Relaxed structures: HfPdSi

Films of HfPdSi with (010) faces were cut to different thicknesses. Each has the bulk's composition, and bare surfaces. Indices refer to the conventional cell of the ordered crystal (P21/m). The in-plane lattice was held at the bulk's, and all atoms relaxed.

The (010) surface of HfPdSi (P21/m), 3.9 Å film, relaxed in r2SCAN:
18
Lattice="11.2657 0.0035 0 -0.0048 6.5726 0 0 0 14.9387" pbc="T T F"
Si 2.883 5.025 5.848
Pd 3.796 2.809 5.927
Pd 0.385 5.427 6.096
Si 0.109 1.457 6.37
Pd 4.533 0.206 6.619
Si 7.207 4.708 6.622
Hf 6.504 2.086 7.154
Hf 9.233 6.493 7.171
Hf 9.599 3.31 7.377
Hf 1.662 3.266 7.562
Hf 2.028 0.083 7.767
Hf 4.757 4.491 7.785
Si 4.054 1.868 8.317
Pd 6.728 6.37 8.32
Si 11.152 5.119 8.568
Pd 10.876 1.149 8.843
Pd 7.465 3.767 9.011
Si 8.378 1.551 9.09

The (010) surface of HfPdSi (P21/m), 3.9 Å film, relaxed in PBEsol:
18
Lattice="11.2006 0.0019 0 -0.0057 6.5367 0 0 0 14.9387" pbc="T T F"
Si 2.868 4.954 5.929
Pd 3.681 2.717 6.009
Pd 0.393 5.386 6.127
Si 0.157 1.428 6.374
Pd 4.547 0.143 6.608
Si 7.087 4.751 6.606
Hf 6.467 2.099 7.053
Hf 9.156 6.468 7.116
Hf 9.548 3.31 7.272
Hf 1.646 3.229 7.667
Hf 2.039 0.071 7.823
Hf 4.728 4.439 7.886
Si 4.107 1.788 8.333
Pd 6.648 6.396 8.33
Si 11.038 5.111 8.565
Pd 10.802 1.153 8.812
Pd 7.514 3.822 8.93
Si 8.327 1.585 9.009

The (010) surface of HfPdSi (P21/m), 5.8 Å film, relaxed in r2SCAN:
27
Lattice="11.2657 0.0035 0 -0.0048 6.5726 0 0 0 16.8774" pbc="T T F"
Si 0.787 1.542 6.348
Si 6.703 5.001 6.379
Hf 9.895 3.102 6.538
Hf 8.951 6.528 6.532
Hf 6.607 2.295 6.623
Si 2.779 4.785 6.62
Pd 0.437 5.607 6.581
Pd 4.629 6.455 6.66
Pd 3.209 2.371 6.775
Pd 6.778 0.058 8.439
Hf 2.262 0.158 8.439
Pd 10.775 1.012 8.439
Si 4.756 1.552 8.439
Si 8.481 1.819 8.439
Hf 1.231 3.393 8.439
Pd 7.982 4.194 8.439
Hf 4.874 4.312 8.439
Si 10.278 5.054 8.439
Pd 3.209 2.371 10.102
Pd 4.629 6.455 10.217
Hf 6.607 2.295 10.254
Hf 9.895 3.102 10.339
Si 2.779 4.785 10.257
Pd 0.437 5.607 10.297
Hf 8.951 6.528 10.345
Si 0.787 1.542 10.529
Si 6.703 5.001 10.498

The (010) surface of HfPdSi (P21/m), 5.8 Å film, relaxed in PBEsol:
27
Lattice="11.2006 0.0019 0 -0.0057 6.5367 0 0 0 16.8774" pbc="T T F"
Si 0.8 1.526 6.354
Si 6.651 4.984 6.39
Hf 8.897 6.508 6.529
Hf 6.558 2.281 6.625
Hf 9.84 3.09 6.55
Si 2.763 4.753 6.61
Pd 0.434 5.574 6.587
Pd 4.602 6.416 6.654
Pd 3.198 2.35 6.774
Hf 2.259 0.149 8.439
Pd 6.732 0.052 8.439
Pd 10.73 1.006 8.439
Si 4.73 1.529 8.439
Si 8.433 1.808 8.439
Hf 1.223 3.38 8.439
Pd 7.922 4.172 8.439
Hf 4.839 4.277 8.439
Si 10.204 5.037 8.439
Pd 3.198 2.35 10.103
Pd 4.602 6.416 10.223
Hf 6.558 2.281 10.252
Hf 9.84 3.09 10.327
Si 2.763 4.753 10.268
Pd 0.434 5.574 10.291
Hf 8.897 6.508 10.348
Si 0.8 1.526 10.523
Si 6.651 4.984 10.487

The (010) surface of HfPdSi (P21/m), 7.8 Å film, relaxed in r2SCAN:
36
Lattice="11.2657 0.0035 0 -0.0048 6.5726 0 0 0 18.8161" pbc="T T F"
Si 0.643 1.531 6.347
Si 2.804 4.823 6.447
Si 6.809 4.983 6.432
Pd 0.411 5.598 6.537
Hf 8.954 0.031 6.596
Hf 9.766 3.079 6.619
Pd 4.722 6.455 6.567
Hf 6.661 2.297 6.671
Pd 3.177 2.392 6.675
Hf 2.302 0.158 8.276
Hf 1.272 3.435 8.301
Hf 4.81 4.307 8.333
Si 4.722 1.551 8.355
Si 10.265 5.035 8.418
Pd 6.73 0.058 8.522
Pd 10.774 1.023 8.562
Si 8.456 1.792 8.63
Pd 7.942 4.18 8.59
Pd 3.319 2.396 10.226
Si 2.805 4.784 10.186
Pd 0.487 5.553 10.254
Pd 4.531 6.518 10.295
Si 0.996 1.541 10.398
Hf 6.451 2.269 10.483
Hf 9.989 3.141 10.515
Si 6.539 5.025 10.461
Hf 8.959 6.418 10.54
Pd 8.084 4.184 12.142
Hf 4.6 4.279 12.145
Pd 6.539 0.121 12.249
Hf 1.495 3.497 12.197
Hf 2.307 6.545 12.221
Pd 10.849 0.978 12.279
Si 4.452 1.593 12.384
Si 8.457 1.753 12.369
Si 10.618 5.046 12.469

The (010) surface of HfPdSi (P21/m), 7.8 Å film, relaxed in PBEsol:
36
Lattice="11.2006 0.0019 0 -0.0057 6.5367 0 0 0 18.8161" pbc="T T F"
Si 0.675 1.517 6.357
Si 2.782 4.79 6.462
Si 6.742 4.974 6.452
Hf 8.899 0.034 6.593
Hf 9.726 3.062 6.624
Pd 0.406 5.565 6.555
Pd 4.685 6.421 6.578
Hf 6.613 2.284 6.683
Pd 3.167 2.371 6.692
Hf 2.293 0.154 8.295
Hf 1.256 3.417 8.325
Hf 4.776 4.274 8.341
Si 4.695 1.534 8.372
Si 10.195 5.01 8.43
Pd 6.687 0.055 8.521
Pd 10.724 1.007 8.549
Si 8.412 1.781 8.625
Pd 7.888 4.157 8.582
Pd 3.307 2.382 10.235
Si 2.783 4.758 10.191
Pd 0.471 5.532 10.267
Pd 4.508 6.484 10.295
Si 1 1.528 10.386
Si 6.5 5.005 10.444
Hf 6.419 2.264 10.475
Hf 9.939 3.121 10.492
Hf 8.902 6.384 10.521
Pd 8.028 4.168 12.124
Hf 4.582 4.255 12.134
Pd 6.51 0.118 12.238
Hf 1.469 3.476 12.192
Hf 2.296 6.505 12.223
Pd 10.789 0.973 12.261
Si 4.453 1.565 12.364
Si 8.413 1.749 12.354
Si 10.52 5.022 12.459
